Crystal record: VAg2 (Immm)

VAg2 was modelled from VPt2 (Immm) by replacing Pt by Ag.

Structure relaxed by PBEsol in our DFT code. Also run on that structure: the hybrid HISS (our DFT code). Relaxed separately: the hybrid HSE06 (our DFT code) and r2SCAN (our DFT code).

Computing times, on virtual CPUs of a shared AMD EPYC server
Method | k-points | One run
PBEsol (our DFT code) | 15×15×15 | 60 s on 1 CPU
r2SCAN (our DFT code) | 15×15×15 | 46 s on 1 CPU
HISS (our DFT code) | 12×12×12 | 44 s on 8 CPUs
HSE06 (our DFT code) | 12×12×12 | 31 s on 8 CPUs
RPA@PBEsol (VASP) | n/a | not given
PBEsol+DMFT (w2dynamics) | 16×16×16 | not given
One run is the wall time to compute the 3-atom cell from scratch, at fixed geometry with those k-points, plus any analysis of its bands, orbitals and charges, which differs between methods. The RPA's time for a cell covers about twenty starts of its program, on the primitive cell and several k-meshes, which count as one run. DMFT's k-points and times are for primitive cells, which can have fewer atoms, and one run covers its bands and all the iterations of its loop.

The properties listed below are for a state without spin. A further run found that under PBEsol a magnetic state lies lower, so the missing moment comes from the set-up and isn't that functional's prediction. Bulk VAg2 was computed without spin, since parallel spins gain little or nothing in it. At its relaxed geometry under PBEsol, an antiparallel start keeps its moments and ends about 55 meV per magnetic atom lower, so the moment, gap and stability given are not the ground state's. The Fermi velocity is from interpolated bands, which at times puts it 10 to 20% too low. HSE06 tends to make a metal's bands too wide and its moments too large, so a GGA is often nearer to measurement. HISS tends to make a metal's bands too wide and its moments too large, so a GGA is often nearer to measurement. HISS is a doubly range-separated hybrid on PBE, with exact exchange only at middle range. The density of states is a broadened average over interpolated bands, and can be 20% or more from the value at the Fermi level itself.

Property | Method and value
Formation energy (eV/atom) | PBEsol gives 0.376, HSE06 gives 0.529, r2SCAN gives 0.454
Volume per atom (Å³) | PBEsol gives 15.33, HSE06 gives 15.75, r2SCAN gives 15.72
Bulk modulus (GPa) | PBEsol gives 153, r2SCAN gives 143
Density of states at E_F (states/eV per atom) | PBEsol gives 1.14, HSE06 gives 0.39, r2SCAN gives 0.95, HISS gives 0.51
Shear modulus (GPa) | PBEsol gives 58, r2SCAN gives 52
Debye temperature from elasticity (K) | PBEsol gives 330, r2SCAN gives 314
Highest phonon at Γ (cm⁻¹) | PBEsol gives 204, r2SCAN gives 202
Mean Fermi velocity (10⁵ m/s) | PBEsol gives 2.0, HSE06 gives 4.4, r2SCAN gives 2.3, HISS gives 4.4

It has no band gap in PBEsol, and the states at the Fermi level are mainly V d. It has none in HISS or HSE06 either. The machine-learned potential PET-OMat-S has no result, as it relaxes the crystal to another structure. Dynamical mean-field theory (PBEsol+DMFT in w2dynamics; U = 4.9 eV and J = 0.64 eV on V d) describes the paramagnet at 600 K. Such results depend on U and J. The paramagnet is a bad metal, in which d electrons of V scatter too strongly to form quasiparticles, so it has no mass enhancement. It has unscreened d moments of up to 2.7 μB.

At 0 K, PBEsol finds no imaginary vibration at the zone centre. In PBEsol it is unstable against its elements, as long as it has no moment. The RPA's numerical error is about 5 meV per atom in a crystal with a clear gap and 15 in one without (40 in a magnetic metal), or at times three times that, so it doesn't resolve smaller differences. In RPA@PBEsol (VASP), at the PBEsol geometry and so with some strain energy, this crystal's formation energy from the elements is 0.338 eV/atom.

The crystal is orthorhombic, Immm (No. 71), with a = 2.682 Å, b = 4.157 Å, c = 8.251 Å. Its sites are V 2a (0, 0, 0); Ag 4i (0, 0, 0.334).